Relaxed structures: PbCdSe2

In PbCdSe2, one Pb atom in 8 was replaced by Al, Sn or Bi. All runs used one cell of 32 atoms, in which the atoms and the lattice relaxed.

PbCdSe2 (P63mc), relaxed in PBEsol (VASP):
{"group": "P6_3mc", "cell": {"a": 4.2, "c": 15.468}, "sites": [["Cd", "2b", "1/3", "2/3", 0.5924], ["Pb", "2b", "1/3", "2/3", 0.8229], ["Se", "2b", "1/3", "2/3", 0.1626], ["Se", "2b", "1/3", "2/3", 0.4221]]}

PbCdSe2 (P63mc), relaxed in LDA (CP2K):
{"group": "P6_3mc", "cell": {"a": 4.142, "c": 15.39}, "sites": [["Cd", "2b", "1/3", "2/3", 0.4079], ["Pb", "2b", "1/3", "2/3", 0.1762], ["Se", "2b", "1/3", "2/3", 0.5785], ["Se", "2b", "1/3", "2/3", 0.8374]]}

Al substituting for Pb in PbCdSe2 (P63mc), 1 in 8, relaxed in r2SCAN (VASP):
{"group": "P3m1", "cell": {"a": 8.472, "c": 15.742}, "sites": [["Al", "1a", 0, 0, 0.5452], ["Cd", "1a", 0, 0, 0.8908], ["Cd", "1b", "1/3", "2/3", 0.4189], ["Cd", "3d", 0.3682, 0.1841, 0.4128], ["Cd", "3d", 0.5023, 0.0046, 0.9123], ["Pb", "1b", "1/3", "2/3", 0.1811], ["Pb", "3d", 0.004, 0.502, 0.6878], ["Pb", "3d", 0.3227, 0.1614, 0.1715], ["Se", "1a", 0, 0, 0.0667], ["Se", "1a", 0, 0, 0.3891], ["Se", "1b", "1/3", "2/3", 0.5873], ["Se", "1b", "1/3", "2/3", 0.8407], ["Se", "3d", 0.0079, 0.5039, 0.3407], ["Se", "3d", 0.3201, 0.16, 0.5822], ["Se", "3d", 0.3415, 0.1707, 0.8386], ["Se", "3d", 0.5004, 0.0008, 0.0809]]}

Al substituting for Pb in PbCdSe2 (P63mc), 1 in 8, relaxed in PBEsol (VASP):
{"group": "P3m1", "cell": {"a": 8.385, "c": 15.514}, "sites": [["Al", "1a", 0, 0, 0.5437], ["Cd", "1a", 0, 0, 0.8918], ["Cd", "1b", "1/3", "2/3", 0.4186], ["Cd", "3d", 0.3685, 0.1843, 0.4123], ["Cd", "3d", 0.5028, 0.0056, 0.9131], ["Pb", "1b", "1/3", "2/3", 0.1837], ["Pb", "3d", 0.0043, 0.5021, 0.69], ["Pb", "3d", 0.3223, 0.1612, 0.1749], ["Se", "1a", 0, 0, 0.0674], ["Se", "1a", 0, 0, 0.384], ["Se", "1b", "1/3", "2/3", 0.5872], ["Se", "1b", "1/3", "2/3", 0.8392], ["Se", "3d", 0.0083, 0.5041, 0.3372], ["Se", "3d", 0.3236, 0.1618, 0.5819], ["Se", "3d", 0.3415, 0.1708, 0.8365], ["Se", "3d", 0.5005, 0.001, 0.0821]]}

Al substituting for Pb in PbCdSe2 (P63mc), 1 in 8, relaxed in LDA (CP2K):
{"group": "P3m1", "cell": {"a": 8.274, "c": 15.432}, "sites": [["Al", "1a", 0, 0, 0.5466], ["Cd", "1a", 0, 0, 0.8917], ["Cd", "1b", "1/3", "2/3", 0.4187], ["Cd", "3d", 0.3702, 0.1851, 0.4122], ["Cd", "3d", 0.5028, 0.0056, 0.9133], ["Pb", "1b", "1/3", "2/3", 0.1815], ["Pb", "3d", 0.0052, 0.5026, 0.689], ["Pb", "3d", 0.3218, 0.1609, 0.1741], ["Se", "1a", 0, 0, 0.0677], ["Se", "1a", 0, 0, 0.3877], ["Se", "1b", "1/3", "2/3", 0.5875], ["Se", "1b", "1/3", "2/3", 0.8403], ["Se", "3d", 0.0093, 0.5046, 0.3366], ["Se", "3d", 0.3279, 0.164, 0.5825], ["Se", "3d", 0.3417, 0.1708, 0.8359], ["Se", "3d", 0.5008, 0.0017, 0.0825]]}

Sn substituting for Pb in PbCdSe2 (P63mc), 1 in 8, relaxed in r2SCAN (VASP):
{"group": "P3m1", "cell": {"a": 8.479, "c": 15.702}, "sites": [["Cd", "1a", 0, 0, 0.8998], ["Cd", "1b", "1/3", "2/3", 0.4107], ["Cd", "3d", 0.3332, 0.1666, 0.4065], ["Cd", "3d", 0.5003, 0.0006, 0.9092], ["Pb", "1b", "1/3", "2/3", 0.1779], ["Pb", "3d", 0.3295, 0.1648, 0.1734], ["Pb", "3d", 0.5004, 0.0007, 0.6778], ["Se", "1a", 0, 0, 0.0733], ["Se", "1a", 0, 0, 0.3393], ["Se", "1b", "1/3", "2/3", 0.5811], ["Se", "1b", "1/3", "2/3", 0.84], ["Se", "3d", 0.0016, 0.5008, 0.0789], ["Se", "3d", 0.0017, 0.5009, 0.3412], ["Se", "3d", 0.328, 0.164, 0.5773], ["Se", "3d", 0.3381, 0.169, 0.8402], ["Sn", "1a", 0, 0, 0.6645]]}

Sn substituting for Pb in PbCdSe2 (P63mc), 1 in 8, relaxed in PBEsol (VASP):
{"group": "P3m1", "cell": {"a": 8.386, "c": 15.471}, "sites": [["Cd", "1a", 0, 0, 0.9019], ["Cd", "1b", "1/3", "2/3", 0.4099], ["Cd", "3d", 0.333, 0.1665, 0.4073], ["Cd", "3d", 0.5006, 0.0012, 0.909], ["Pb", "1b", "1/3", "2/3", 0.1795], ["Pb", "3d", 0.3303, 0.1652, 0.1762], ["Pb", "3d", 0.5001, 0.0003, 0.6795], ["Se", "1a", 0, 0, 0.0743], ["Se", "1a", 0, 0, 0.3366], ["Se", "1b", "1/3", "2/3", 0.5802], ["Se", "1b", "1/3", "2/3", 0.8373], ["Se", "3d", 0.001, 0.5005, 0.3381], ["Se", "3d", 0.0012, 0.5006, 0.0788], ["Se", "3d", 0.3279, 0.1639, 0.5779], ["Se", "3d", 0.3367, 0.1683, 0.8368], ["Sn", "1a", 0, 0, 0.6693]]}

Sn substituting for Pb in PbCdSe2 (P63mc), 1 in 8, relaxed in LDA (CP2K):
{"group": "P3m1", "cell": {"a": 8.274, "c": 15.394}, "sites": [["Cd", "1a", 0, 0, 0.9035], ["Cd", "1b", "1/3", "2/3", 0.4098], ["Cd", "3d", 0.3332, 0.1666, 0.4076], ["Cd", "3d", 0.5005, 0.001, 0.909], ["Pb", "1b", "1/3", "2/3", 0.1781], ["Pb", "3d", 0.331, 0.1655, 0.1755], ["Pb", "3d", 0.5001, 0.0003, 0.6781], ["Se", "1a", 0, 0, 0.0757], ["Se", "1a", 0, 0, 0.3368], ["Se", "1b", "1/3", "2/3", 0.5804], ["Se", "1b", "1/3", "2/3", 0.8375], ["Se", "3d", 0.0009, 0.5004, 0.0792], ["Se", "3d", 0.001, 0.5005, 0.3378], ["Se", "3d", 0.3293, 0.1647, 0.5784], ["Se", "3d", 0.3359, 0.168, 0.837], ["Sn", "1a", 0, 0, 0.6704]]}

Bi substituting for Pb in PbCdSe2 (P63mc), 1 in 8, relaxed in r2SCAN (VASP):
{"group": "P3m1", "cell": {"a": 8.465, "c": 15.718}, "sites": [["Bi", "1a", 0, 0, 0.6654], ["Cd", "1a", 0, 0, 0.9048], ["Cd", "1b", "1/3", "2/3", 0.4104], ["Cd", "3d", 0.3314, 0.1657, 0.406], ["Cd", "3d", 0.5007, 0.0014, 0.9086], ["Pb", "1b", "1/3", "2/3", 0.1775], ["Pb", "3d", 0.005, 0.5025, 0.6813], ["Pb", "3d", 0.3312, 0.1656, 0.1737], ["Se", "1a", 0, 0, 0.0746], ["Se", "1a", 0, 0, 0.338], ["Se", "1b", "1/3", "2/3", 0.5805], ["Se", "1b", "1/3", "2/3", 0.8382], ["Se", "3d", 0.0009, 0.5004, 0.0774], ["Se", "3d", 0.0013, 0.5006, 0.3414], ["Se", "3d", 0.3291, 0.1645, 0.5783], ["Se", "3d", 0.3337, 0.1668, 0.8368]]}

Bi substituting for Pb in PbCdSe2 (P63mc), 1 in 8, relaxed in PBEsol (VASP):
{"group": "P3m1", "cell": {"a": 8.378, "c": 15.482}, "sites": [["Bi", "1a", 0, 0, 0.6711], ["Cd", "1a", 0, 0, 0.9085], ["Cd", "1b", "1/3", "2/3", 0.4101], ["Cd", "3d", 0.3305, 0.1652, 0.4064], ["Cd", "3d", 0.5008, 0.0016, 0.9076], ["Pb", "1b", "1/3", "2/3", 0.1786], ["Pb", "3d", 0.0037, 0.5019, 0.6827], ["Pb", "3d", 0.3349, 0.1675, 0.1769], ["Se", "1a", 0, 0, 0.0777], ["Se", "1a", 0, 0, 0.3348], ["Se", "1b", "1/3", "2/3", 0.5804], ["Se", "1b", "1/3", "2/3", 0.8349], ["Se", "3d", 0.0006, 0.5003, 0.3388], ["Se", "3d", 0.001, 0.5005, 0.0767], ["Se", "3d", 0.3279, 0.1639, 0.5787], ["Se", "3d", 0.3309, 0.1655, 0.8335]]}

Bi substituting for Pb in PbCdSe2 (P63mc), 1 in 8, relaxed in LDA (CP2K):
{"group": "P3m1", "cell": {"a": 8.267, "c": 15.409}, "sites": [["Bi", "1a", 0, 0, 0.6727], ["Cd", "1a", 0, 0, 0.9099], ["Cd", "1b", "1/3", "2/3", 0.4097], ["Cd", "3d", 0.3308, 0.1654, 0.4068], ["Cd", "3d", 0.5004, 0.0008, 0.9077], ["Pb", "1b", "1/3", "2/3", 0.1772], ["Pb", "3d", 0.004, 0.502, 0.6809], ["Pb", "3d", 0.3354, 0.1677, 0.1761], ["Se", "1a", 0, 0, 0.079], ["Se", "1a", 0, 0, 0.335], ["Se", "1b", "1/3", "2/3", 0.5802], ["Se", "1b", "1/3", "2/3", 0.8351], ["Se", "3d", 0.0006, 0.5003, 0.3384], ["Se", "3d", 0.0007, 0.5004, 0.0773], ["Se", "3d", 0.3306, 0.1653, 0.8342], ["Se", "3d", 0.3313, 0.1657, 0.579]]}
